Relaxed structures: ScNi5Al4

Films of ScNi5Al4 with (110) faces were cut to different thicknesses. Each has the bulk's composition, and bare surfaces. The in-plane lattice was held at the bulk's, and all atoms relaxed.

The (110) surface of ScNi5Al4 (P4/mmm), 4.1 Å film, relaxed in r2SCAN:
20
Lattice="14.848 0 0 0 4.0973 0 0 0 15.0413" pbc="T T F"
Al 3.286 2.049 6.331
Al 6.041 2.049 6.345
Al 8.807 2.049 6.345
Al 11.562 2.049 6.331
Sc 0 2.049 6.355
Ni 7.424 0 6.647
Ni 4.695 0 6.652
Ni 10.153 0 6.652
Ni 1.897 0 6.791
Ni 12.951 0 6.791
Ni 1.897 2.049 8.25
Ni 12.951 2.049 8.25
Ni 4.695 2.049 8.39
Ni 7.424 2.049 8.394
Ni 10.153 2.049 8.39
Sc 0 0 8.687
Al 3.286 0 8.71
Al 6.041 0 8.697
Al 8.807 0 8.697
Al 11.562 0 8.71

The (110) surface of ScNi5Al4 (P4/mmm), 4.1 Å film, relaxed in PBEsol:
20
Lattice="14.7992 0 0 0 4.0923 0 0 0 15.0413" pbc="T T F"
Al 3.253 2.046 6.335
Al 6.017 2.046 6.34
Al 8.782 2.046 6.34
Al 11.546 2.046 6.335
Sc 0 2.046 6.354
Ni 7.4 0 6.649
Ni 4.67 0 6.656
Ni 10.129 0 6.656
Ni 1.856 0 6.792
Ni 12.944 0 6.792
Ni 1.856 2.046 8.249
Ni 12.944 2.046 8.249
Ni 4.67 2.046 8.385
Ni 7.4 2.046 8.392
Ni 10.129 2.046 8.385
Sc 0 0 8.687
Al 3.253 0 8.706
Al 6.017 0 8.702
Al 8.782 0 8.702
Al 11.546 0 8.706

The (110) surface of ScNi5Al4 (P4/mmm), 6.1 Å film, relaxed in r2SCAN:
30
Lattice="14.848 0 0 0 4.0973 0 0 0 17.0825" pbc="T T F"
Sc 0 2.049 6.194
Al 5.992 2.049 6.435
Al 8.856 2.049 6.435
Al 3.136 2.049 6.455
Al 11.712 2.049 6.455
Ni 1.811 0 6.648
Ni 4.621 0 6.628
Ni 7.424 0 6.612
Ni 10.227 0 6.628
Ni 13.037 0 6.648
Sc 0 0 8.541
Al 3.171 0 8.541
Al 6.013 0 8.541
Al 8.835 0 8.541
Al 11.677 0 8.541
Ni 1.712 2.049 8.541
Ni 4.619 2.049 8.541
Ni 7.424 2.049 8.541
Ni 10.229 2.049 8.541
Ni 13.136 2.049 8.541
Ni 1.811 0 10.435
Ni 13.037 0 10.435
Ni 4.621 0 10.454
Ni 7.424 0 10.47
Ni 10.227 0 10.454
Al 3.136 2.049 10.628
Al 5.992 2.049 10.648
Al 8.856 2.049 10.648
Al 11.712 2.049 10.628
Sc 0 2.049 10.889

The (110) surface of ScNi5Al4 (P4/mmm), 6.1 Å film, relaxed in PBEsol:
30
Lattice="14.7992 0 0 0 4.0923 0 0 0 17.0825" pbc="T T F"
Sc 0 2.046 6.213
Al 5.968 2.046 6.436
Al 8.832 2.046 6.436
Al 3.109 2.046 6.455
Al 11.69 2.046 6.455
Ni 1.775 0 6.649
Ni 4.59 0 6.63
Ni 7.4 0 6.615
Ni 10.21 0 6.63
Ni 13.024 0 6.649
Sc 0 0 8.541
Al 3.14 0 8.541
Al 5.987 0 8.541
Al 8.812 0 8.541
Al 11.659 0 8.541
Ni 1.671 2.046 8.541
Ni 4.587 2.046 8.541
Ni 7.4 2.046 8.541
Ni 10.212 2.046 8.541
Ni 13.128 2.046 8.541
Ni 1.775 0 10.434
Ni 13.024 0 10.434
Ni 4.59 0 10.453
Ni 7.4 0 10.468
Ni 10.21 0 10.453
Al 3.109 2.046 10.627
Al 5.968 2.046 10.647
Al 8.832 2.046 10.647
Al 11.69 2.046 10.627
Sc 0 2.046 10.87

The (110) surface of ScNi5Al4 (P4/mmm), 8.2 Å film, relaxed in r2SCAN:
40
Lattice="14.848 0 0 0 4.0973 0 0 0 19.1238" pbc="T T F"
Sc 0 2.049 6.176
Al 3.171 2.049 6.433
Al 6.014 2.049 6.439
Al 8.834 2.049 6.439
Al 11.677 2.049 6.433
Ni 1.859 0 6.64
Ni 4.614 0 6.648
Ni 7.424 0 6.628
Ni 10.234 0 6.648
Ni 12.989 0 6.64
Sc 0 0 8.452
Ni 1.728 2.049 8.482
Ni 4.609 2.049 8.547
Ni 10.239 2.049 8.547
Ni 13.12 2.049 8.482
Al 3.143 0 8.597
Al 6.012 0 8.557
Al 8.836 0 8.557
Al 11.705 0 8.597
Ni 7.424 2.049 8.557
Al 3.143 2.049 10.526
Al 11.705 2.049 10.526
Ni 1.728 0 10.642
Ni 4.609 0 10.577
Ni 7.424 0 10.567
Ni 10.239 0 10.577
Ni 13.12 0 10.642
Al 6.012 2.049 10.567
Al 8.836 2.049 10.567
Sc 0 2.049 10.672
Ni 1.859 2.049 12.484
Ni 4.614 2.049 12.476
Ni 7.424 2.049 12.496
Ni 10.234 2.049 12.476
Ni 12.989 2.049 12.484
Al 3.171 0 12.69
Al 6.014 0 12.685
Al 8.834 0 12.685
Al 11.677 0 12.69
Sc 0 0 12.948

The (110) surface of ScNi5Al4 (P4/mmm), 8.2 Å film, relaxed in PBEsol:
40
Lattice="14.7992 0 0 0 4.0923 0 0 0 19.1238" pbc="T T F"
Sc 0 2.046 6.193
Al 3.145 2.046 6.43
Al 5.987 2.046 6.434
Al 8.812 2.046 6.434
Al 11.654 2.046 6.43
Ni 1.819 0 6.644
Ni 7.4 0 6.634
Ni 12.98 0 6.644
Ni 4.582 0 6.653
Ni 10.217 0 6.653
Sc 0 0 8.463
Ni 1.695 2.046 8.469
Ni 4.578 2.046 8.543
Ni 10.221 2.046 8.543
Ni 13.105 2.046 8.469
Al 3.112 0 8.602
Al 5.985 0 8.561
Al 8.815 0 8.561
Al 11.687 0 8.602
Ni 7.4 2.046 8.554
Al 3.112 2.046 10.521
Al 11.687 2.046 10.521
Ni 4.578 0 10.581
Ni 7.4 0 10.57
Ni 10.221 0 10.581
Al 5.985 2.046 10.563
Al 8.815 2.046 10.563
Ni 1.695 0 10.655
Ni 13.105 0 10.655
Sc 0 2.046 10.661
Ni 1.819 2.046 12.48
Ni 4.582 2.046 12.47
Ni 7.4 2.046 12.49
Ni 10.217 2.046 12.47
Ni 12.98 2.046 12.48
Al 3.145 0 12.694
Al 5.987 0 12.689
Al 8.812 0 12.689
Al 11.654 0 12.694
Sc 0 0 12.931
